Relaxed structures: ZrRhPdCu

In ZrRhPdCu, every Zr atom was replaced by Ti or Hf. Each began in the structure of ZrRhPdCu, and the atoms and the lattice relaxed within its symmetry.

ZrRhPdCu (Pmmm), relaxed in PBEsol (VASP):
{"group": "Pmmm", "cell": {"a": 3.662, "b": 3.906, "c": 4.131}, "sites": [["Cu", "1g", 0, 0.5, 0.5], ["Pd", "1d", 0.5, 0, 0.5], ["Rh", "1f", 0.5, 0.5, 0], ["Zr", "1a", 0, 0, 0]]}

ZrRhPdCu (Pmmm), relaxed in SCAN+rVV10 (VASP):
{"group": "Pmmm", "cell": {"a": 3.661, "b": 3.919, "c": 4.13}, "sites": [["Cu", "1g", 0, 0.5, 0.5], ["Pd", "1d", 0.5, 0, 0.5], ["Rh", "1f", 0.5, 0.5, 0], ["Zr", "1a", 0, 0, 0]]}

TiRhPdCu (Pmmm), relaxed in PBEsol (VASP):
{"group": "Pmmm", "cell": {"a": 3.501, "b": 3.815, "c": 4.035}, "sites": [["Cu", "1g", 0, 0.5, 0.5], ["Pd", "1d", 0.5, 0, 0.5], ["Rh", "1f", 0.5, 0.5, 0], ["Ti", "1a", 0, 0, 0]]}

TiRhPdCu (Pmmm), relaxed in LDA (Quantum ESPRESSO):
{"group": "Pmmm", "cell": {"a": 3.472, "b": 3.778, "c": 3.996}, "sites": [["Cu", "1g", 0, 0.5, 0.5], ["Pd", "1d", 0.5, 0, 0.5], ["Rh", "1f", 0.5, 0.5, 0], ["Ti", "1a", 0, 0, 0]]}

TiRhPdCu (Pmmm), relaxed in SCAN+rVV10 (VASP):
{"group": "Pmmm", "cell": {"a": 3.483, "b": 3.829, "c": 4.036}, "sites": [["Cu", "1g", 0, 0.5, 0.5], ["Pd", "1d", 0.5, 0, 0.5], ["Rh", "1f", 0.5, 0.5, 0], ["Ti", "1a", 0, 0, 0]]}

HfRhPdCu (Pmmm), relaxed in PBEsol (VASP):
{"group": "Pmmm", "cell": {"a": 3.634, "b": 3.898, "c": 4.109}, "sites": [["Cu", "1g", 0, 0.5, 0.5], ["Hf", "1a", 0, 0, 0], ["Pd", "1d", 0.5, 0, 0.5], ["Rh", "1f", 0.5, 0.5, 0]]}

HfRhPdCu (Pmmm), relaxed in LDA (Quantum ESPRESSO):
{"group": "Pmmm", "cell": {"a": 3.608, "b": 3.862, "c": 4.07}, "sites": [["Cu", "1g", 0, 0.5, 0.5], ["Hf", "1a", 0, 0, 0], ["Pd", "1d", 0.5, 0, 0.5], ["Rh", "1f", 0.5, 0.5, 0]]}

HfRhPdCu (Pmmm), relaxed in SCAN+rVV10 (VASP):
{"group": "Pmmm", "cell": {"a": 3.618, "b": 3.895, "c": 4.101}, "sites": [["Cu", "1g", 0, 0.5, 0.5], ["Hf", "1a", 0, 0, 0], ["Pd", "1d", 0.5, 0, 0.5], ["Rh", "1f", 0.5, 0.5, 0]]}

TiRhPdCu (Pmmm), held on the lattice of ZrRhPdCu, relaxed in PBEsol (VASP):
{"group": "Pmmm", "cell": {"a": 3.662, "b": 3.906, "c": 4.131}, "sites": [["Cu", "1g", 0, 0.5, 0.5], ["Pd", "1d", 0.5, 0, 0.5], ["Rh", "1f", 0.5, 0.5, 0], ["Ti", "1a", 0, 0, 0]]}

TiRhPdCu (Pmmm), held on the lattice of ZrRhPdCu, relaxed in LDA (Quantum ESPRESSO):
{"group": "Pmmm", "cell": {"a": 3.634, "b": 3.867, "c": 4.091}, "sites": [["Cu", "1g", 0, 0.5, 0.5], ["Pd", "1d", 0.5, 0, 0.5], ["Rh", "1f", 0.5, 0.5, 0], ["Ti", "1a", 0, 0, 0]]}

TiRhPdCu (Pmmm), held on the lattice of ZrRhPdCu, relaxed in SCAN+rVV10 (VASP):
{"group": "Pmmm", "cell": {"a": 3.661, "b": 3.918, "c": 4.13}, "sites": [["Cu", "1g", 0, 0.5, 0.5], ["Pd", "1d", 0.5, 0, 0.5], ["Rh", "1f", 0.5, 0.5, 0], ["Ti", "1a", 0, 0, 0]]}
